Relaxed structures: YScGe2O7

In YScGe2O7, every Y atom was replaced by Al, Ga, In or Lu. Each began in the structure of YScGe2O7, and the atoms and the lattice relaxed within its symmetry.

GaScGe2O7 (C2), relaxed in PBEsol:
{"group": "C2", "cell": {"a": 6.327, "b": 8.567, "c": 4.858, "beta": 100.88}, "sites": [["Ga", "2a", 0, 0.9664, 0], ["Ge", "4c", 0.2401, 0.2819, 0.4036], ["O", "2b", 0, 0.3432, 0.5], ["O", "4c", 0.0842, 0.7724, 0.2655], ["O", "4c", 0.2174, 0.1079, 0.2095], ["O", "4c", 0.2416, 0.9497, 0.8063], ["Sc", "2a", 0, 0.5814, 0]]}

LuScGe2O7 (C2), relaxed in r2SCAN:
{"group": "C2", "cell": {"a": 6.732, "b": 8.803, "c": 4.903, "beta": 102.0}, "sites": [["Ge", "4c", 0.2302, 0.2834, 0.4098], ["Lu", "2a", 0, 0.9858, 0], ["O", "2b", 0, 0.2337, 0.5], ["O", "4c", 0.0975, 0.7901, 0.2705], ["O", "4c", 0.2204, 0.4499, 0.2135], ["O", "4c", 0.2442, 0.6246, 0.7959], ["Sc", "2a", 0, 0.5993, 0]]}
